Relaxed structures: Ru2Ta2C3

In Ru2Ta2C3, a fraction x of the Ta atoms was replaced by Nb. Every composition used one cell of 14 atoms with 4 of these sites, and the atoms and the lattice relaxed.

Ru2Ta2C3 (P-1), relaxed in r2SCAN:
{"group": "P-1", "cell": {"a": 3.205, "b": 5.212, "c": 5.372, "alpha": 75.38, "beta": 72.65, "gamma": 89.98}, "sites": [["C", "1a", 0, 0, 0], ["C", "2i", 0.2412, 0.7502, 0.5176], ["Ru", "2i", 0.1562, 0.3487, 0.6876], ["Ta", "2i", 0.386, 0.1423, 0.2277]]}

Ru2Ta2C3 (P-1), relaxed in PBEsol:
{"group": "P-1", "cell": {"a": 3.194, "b": 5.17, "c": 5.342, "alpha": 75.47, "beta": 72.61, "gamma": 89.97}, "sites": [["C", "1a", 0, 0, 0], ["C", "2i", 0.2422, 0.7503, 0.5158], ["Ru", "2i", 0.1554, 0.3483, 0.6891], ["Ta", "2i", 0.386, 0.1437, 0.2277]]}

Ru2Ta2C3 (P-1), relaxed in HSE06:
{"group": "P-1", "cell": {"a": 3.19, "b": 5.188, "c": 5.347, "alpha": 75.14, "beta": 72.65, "gamma": 89.99}, "sites": [["C", "1a", 0, 0, 0], ["C", "2i", 0.2412, 0.7486, 0.5176], ["Ru", "2i", 0.157, 0.349, 0.6862], ["Ta", "2i", 0.3867, 0.1439, 0.2266]]}

Ru4Ta3NbC6 (P1), relaxed in PBEsol:
14
Lattice="5.0998 -1.5989 0.1567 -1.5214 3.1961 4.94 -1.5213 -3.199 4.9419" pbc="T T T"
C 2.249 -1.603 1.318
Ru 1.065 -0.003 1.766
Ru 2.516 -1.608 3.336
C 1.332 -0.002 3.783
Ta -0.144 -1.602 4.268
Ta -0.134 1.598 4.266
C -1.517 0.006 4.934
C -1.514 3.188 4.939
Nb 2.2 -3.199 5.778
Ta 2.201 0 5.772
C 0.721 -1.596 6.26
Ru -0.47 0.001 6.701
Ru 0.997 -1.593 8.274
C -0.202 -0.002 8.718

Ru4Ta3NbC6 (P1), relaxed in HSE06:
14
Lattice="5.1044 -1.5964 0.1407 -1.538 3.1937 4.9544 -1.5383 -3.1928 4.9538" pbc="T T T"
C 2.253 -1.6 1.321
Ru 1.074 -0.001 1.77
Ru 2.497 -1.603 3.328
C 1.316 0 3.777
Ta -0.162 -1.598 4.274
Ta -0.153 1.599 4.275
C -1.536 0.007 4.949
C -1.532 3.187 4.954
Nb 2.188 -3.193 5.777
Ta 2.191 0.001 5.776
C 0.709 -1.592 6.276
Ru -0.478 0.002 6.719
Ru 0.96 -1.589 8.28
C -0.234 0.002 8.726

Ru2TaNbC3 (P-1), relaxed in PBEsol:
{"group": "P-1", "cell": {"a": 5.352, "b": 6.079, "c": 6.082, "alpha": 63.52, "beta": 86.61, "gamma": 68.03}, "sites": [["C", "1a", 0, 0, 0], ["C", "1g", 0, 0.5, 0.5], ["C", "2i", 0.4824, 0.5044, 0.7471], ["C", "2i", 0.4864, 0.0045, 0.246], ["Nb", "2i", 0.2286, 0.7649, 0.3797], ["Ru", "2i", 0.3103, 0.7483, 0.9068], ["Ru", "2i", 0.3131, 0.25, 0.4034], ["Ta", "2i", 0.2269, 0.2656, 0.8781]]}

Ru2TaNbC3 (P-1), relaxed in HSE06:
{"group": "P-1", "cell": {"a": 5.354, "b": 6.092, "c": 6.093, "alpha": 63.28, "beta": 86.33, "gamma": 67.84}, "sites": [["C", "1a", 0, 0, 0], ["C", "1g", 0, 0.5, 0.5], ["C", "2i", 0.4812, 0.5055, 0.7473], ["C", "2i", 0.4847, 0.0055, 0.2466], ["Nb", "2i", 0.2281, 0.7645, 0.3792], ["Ru", "2i", 0.3128, 0.7475, 0.9066], ["Ru", "2i", 0.3155, 0.2486, 0.4039], ["Ta", "2i", 0.2259, 0.2658, 0.878]]}

Ru4TaNb3C6 (P1), relaxed in PBEsol:
14
Lattice="5.1102 -1.6025 0.1463 -1.5344 3.2034 4.9356 -1.5343 -3.2062 4.9374" pbc="T T T"
C 2.25 -1.603 1.321
Ru 1.064 -0.008 1.748
Ru 2.515 -1.606 3.339
C 1.328 -0.006 3.766
Ta -0.146 -1.605 4.26
Nb -0.146 1.601 4.256
C -1.531 -3.198 4.931
C -1.527 -0.009 4.935
Nb 2.187 -3.207 5.765
Nb 2.197 0.001 5.764
C 0.704 -1.603 6.251
Ru -0.469 0.006 6.682
Ru 0.967 -1.603 8.27
C -0.213 0.001 8.703

Ru4TaNb3C6 (P1), relaxed in HSE06:
14
Lattice="5.1106 -1.5993 0.1342 -1.5462 3.1983 4.9489 -1.5466 -3.2002 4.95" pbc="T T T"
C 2.251 -1.6 1.324
Ru 1.071 -0.006 1.753
Ru 2.498 -1.602 3.333
C 1.314 -0.004 3.762
Ta -0.161 -1.601 4.27
Nb -0.16 1.599 4.269
C -1.545 -3.194 4.946
C -1.541 -0.007 4.949
Nb 2.178 -3.201 5.765
Nb 2.187 0.001 5.766
C 0.694 -1.6 6.269
Ru -0.474 0.005 6.7
Ru 0.938 -1.6 8.278
C -0.237 0.002 8.713

Ru2Nb2C3 (P-1), relaxed in r2SCAN:
{"group": "P-1", "cell": {"a": 3.225, "b": 5.215, "c": 5.402, "alpha": 74.73, "beta": 72.63, "gamma": 89.97}, "sites": [["C", "1a", 0, 0, 0], ["C", "2i", 0.2418, 0.7472, 0.5165], ["Nb", "2i", 0.3859, 0.1444, 0.2276], ["Ru", "2i", 0.1572, 0.3431, 0.6856]]}

Ru2Nb2C3 (P-1), relaxed in PBEsol:
{"group": "P-1", "cell": {"a": 3.209, "b": 5.169, "c": 5.363, "alpha": 74.96, "beta": 72.6, "gamma": 89.97}, "sites": [["C", "1a", 0, 0, 0], ["C", "2i", 0.2425, 0.7479, 0.5151], ["Nb", "2i", 0.3858, 0.1448, 0.2279], ["Ru", "2i", 0.1562, 0.3433, 0.6875]]}

Ru2Nb2C3 (P-1), relaxed in HSE06:
{"group": "P-1", "cell": {"a": 3.203, "b": 5.184, "c": 5.36, "alpha": 105.21, "beta": 107.38, "gamma": 90.03}, "sites": [["C", "1a", 0, 0, 0], ["C", "2i", 0.2418, 0.7466, 0.4837], ["Nb", "2i", 0.3865, 0.1437, 0.7724], ["Ru", "2i", 0.1573, 0.3443, 0.3146]]}
